SrAsP (Pna21)

This crystal was built from MgP2 (Pna21) by replacing 50% of the P by As in an ordered pattern, then replacing Mg by Sr.

How was it computed?
Structure relaxed by HSE06 in the program VASP. Relaxed separately: r2SCAN (VASP) and the machine-learned potential PET-OMAD-S.

Computing times, on virtual CPUs of a shared Intel Xeon server
Method | k-points | One run
HSE06 (VASP) | 2×3×3 | not given
r2SCAN (VASP) | 2×4×4 | not given
mBEEF (VASP) | 2×4×4 | not given
GLLB-SC (GPAW) | 2×4×4 | 4.9 min on 2 CPUs
DD-RSH-CAM (VASP) | 1×2×2 | not given
PET-OMAD-S | n/a | under 1 s on 1 CPU
One run is the wall time to compute the 12-atom cell from scratch, at fixed geometry with those k-points, plus any analysis of its bands, orbitals and charges, which differs between methods. One run of DD-RSH-CAM (VASP) leaves out the run for its permittivity. Semilocal runs correct the energies, forces and stresses of HSE06 (VASP) for a coarse k-mesh, and a single run's time leaves them out.

An atom moved by 1.0 Å as the cell relaxed, so its bonds may not be those that it was built with. A machine-learned potential finds that this structure, once disturbed, distorts and gains at least 9 meV per atom. The formation energy's elemental references include orthorhombic P. The HSE06 k-mesh is coarse, which can put its gap about 0.05 eV off.

Where are the atoms?
data_SrAsP
_symmetry_space_group_name_H-M 'Pna21'
_symmetry_Int_Tables_number 33
_cell_length_a 10.84
_cell_length_b 5.762
_cell_length_c 5.668
_cell_angle_alpha 90
_cell_angle_beta 90
_cell_angle_gamma 90
loop_
_atom_site_label
_atom_site_fract_x
_atom_site_fract_y
_atom_site_fract_z
Sr1 0.377 0.3615 0.4358
P1 0.0428 0.6953 0.4219
As1 0.114 0.397 0.656

What is known of its stability?
At 0 K, PET-OMAD-S finds it unstable against strain.

What does the calculation predict?
Property | Method and value
Band gap (eV) | HSE06 gives 1.74, r2SCAN gives 1.34
Formation energy (eV/atom) | HSE06 gives −0.728, r2SCAN gives −0.795, PET-OMAD-S gives −0.645
Volume per atom (Å³) | HSE06 gives 29.50, r2SCAN gives 29.40, PET-OMAD-S gives 28.07
Harmonic-mean electron mass (m_e) | HSE06 gives 0.794, r2SCAN gives 0.794

In HSE06 the valence edge is mainly P p and As p. In GPAW, PBEsol gives a harmonic-mean electron mass of 0.826 m_e (while in VASP it gives 0.916 m_e). GLLB-SC in the program GPAW disagrees on the band gap, giving 2.18 eV.